Relaxed structures: Mo4Mn5CrCo2

In Mo4Mn5CrCo2, every Mn atom was replaced by V or W. Each began in the structure of Mo4Mn5CrCo2, and the atoms and the lattice relaxed within its symmetry.

Mo4Mn5CrCo2 (C2/m), relaxed in HSE06:
{"group": "C2/m", "cell": {"a": 7.844, "b": 4.559, "c": 8.407, "beta": 108.49}, "sites": [["Co", "4i", 0.2487, 0.5, 0.7504], ["Cr", "2d", 0, 0.5, 0.5], ["Mn", "2a", 0, 0, 0], ["Mn", "4e", 0.25, 0.25, 0], ["Mn", "4f", 0.25, 0.25, 0.5], ["Mo", "4i", 0.0569, 0, 0.6829], ["Mo", "4i", 0.0654, 0.5, 0.1798]]}

Mo4V5CrCo2 (C2/m), relaxed in PBEsol:
{"group": "C2/m", "cell": {"a": 8.204, "b": 4.766, "c": 8.457, "beta": 108.36}, "sites": [["Co", "4i", 0.2489, 0.5, 0.749], ["Cr", "2d", 0, 0.5, 0.5], ["Mo", "4i", 0.0635, 0.5, 0.1951], ["Mo", "4i", 0.066, 0, 0.6911], ["V", "2a", 0, 0, 0], ["V", "4e", 0.25, 0.25, 0], ["V", "4f", 0.25, 0.25, 0.5]]}

Mo4CrW5Co2 (C2/m), relaxed in PBEsol:
{"group": "C2/m", "cell": {"a": 8.589, "b": 5.036, "c": 8.647, "beta": 109.39}, "sites": [["Co", "4i", 0.2399, 0.5, 0.7454], ["Cr", "2d", 0, 0.5, 0.5], ["Mo", "4i", 0.0615, 0.5, 0.1943], ["Mo", "4i", 0.0627, 0, 0.6871], ["W", "2a", 0, 0, 0], ["W", "4e", 0.25, 0.25, 0], ["W", "4f", 0.25, 0.25, 0.5]]}

Mo4CrW5Co2 (C2/m), relaxed in HSE06:
{"group": "C2/m", "cell": {"a": 8.579, "b": 5.032, "c": 8.687, "beta": 109.43}, "sites": [["Co", "4i", 0.2386, 0, 0.2449], ["Cr", "2a", 0, 0, 0], ["Mo", "4i", 0.0597, 0, 0.6929], ["Mo", "4i", 0.0631, 0.5, 0.1875], ["W", "2d", 0, 0.5, 0.5], ["W", "4e", 0.25, 0.25, 0], ["W", "4f", 0.25, 0.25, 0.5]]}

Mo4CrW5Co2 (C2/m), held on the lattice of Mo4Mn5CrCo2, relaxed in r2SCAN:
{"group": "C2/m", "cell": {"a": 7.973, "b": 4.62, "c": 8.335, "beta": 108.94}, "sites": [["Co", "4i", 0.241, 0.5, 0.7458], ["Cr", "2d", 0, 0.5, 0.5], ["Mo", "4i", 0.0615, 0, 0.687], ["Mo", "4i", 0.0636, 0.5, 0.1944], ["W", "2a", 0, 0, 0], ["W", "4e", 0.25, 0.25, 0], ["W", "4f", 0.25, 0.25, 0.5]]}

Mo4CrW5Co2 (C2/m), held on the lattice of Mo4Mn5CrCo2, relaxed in PBEsol:
{"group": "C2/m", "cell": {"a": 7.954, "b": 4.609, "c": 8.269, "beta": 108.99}, "sites": [["Co", "4i", 0.2405, 0.5, 0.7458], ["Cr", "2d", 0, 0.5, 0.5], ["Mo", "4i", 0.0615, 0, 0.6872], ["Mo", "4i", 0.0638, 0.5, 0.1949], ["W", "2a", 0, 0, 0], ["W", "4e", 0.25, 0.25, 0], ["W", "4f", 0.25, 0.25, 0.5]]}
